Relaxed structures: Li2TaNbO6

One point defect at a time was put into Li2TaNbO6: Li vacancy (site 1 of 2); Li-on-Nb antisite. The perfect cell has 40 atoms. Its lattice was held, and the atoms relaxed.

A neutral Li vacancy (site 1 of 2) in Li2TaNbO6 (R3), 40-atom cell, spin-polarized, relaxed in PBEsol (VASP):
{"group": "R3", "cell": {"a": 10.276, "c": 13.793}, "sites": [["Li", "3a", 0, 0, 0.2216], ["Li", "9b", 0.1672, 0.3355, 0.0484], ["Li", "9b", 0.1675, 0.3377, 0.5503], ["Nb", "3a", 0, 0, 0.5017], ["Nb", "9b", 0.1668, 0.3349, 0.8341], ["O", "9b", 0.0229, 0.3521, 0.9329], ["O", "9b", 0.0239, 0.6687, 0.4305], ["O", "9b", 0.0248, 0.8521, 0.9321], ["O", "9b", 0.0252, 0.1693, 0.429], ["O", "9b", 0.1389, 0.4628, 0.4352], ["O", "9b", 0.1486, 0.6728, 0.9332], ["O", "9b", 0.16, 0.0174, 0.0991], ["O", "9b", 0.1644, 0.1482, 0.5931], ["Ta", "3a", 0, 0, 0.0008], ["Ta", "9b", 0.168, 0.8298, 0.3338]]}

A neutral Li-on-Nb antisite in Li2TaNbO6 (R3), 40-atom cell, spin-polarized, relaxed in PBEsol (VASP):
{"group": "R3", "cell": {"a": 10.276, "c": 13.793}, "sites": [["Li", "3a", 0, 0, 0.2221], ["Li", "3a", 0, 0, 0.5113], ["Li", "3a", 0, 0, 0.6967], ["Li", "9b", 0.0032, 0.5059, 0.2164], ["Li", "9b", 0.1624, 0.8288, 0.0519], ["Nb", "9b", 0.1642, 0.3347, 0.8338], ["O", "9b", 0.0035, 0.3179, 0.2592], ["O", "9b", 0.0196, 0.1769, 0.4267], ["O", "9b", 0.0232, 0.669, 0.4342], ["O", "9b", 0.0285, 0.8542, 0.9324], ["O", "9b", 0.1455, 0.4703, 0.4319], ["O", "9b", 0.1545, 0.6773, 0.9354], ["O", "9b", 0.1603, 0.018, 0.0986], ["O", "9b", 0.1609, 0.1529, 0.6032], ["Ta", "3a", 0, 0, 0.0002], ["Ta", "9b", 0.1648, 0.8261, 0.331]]}
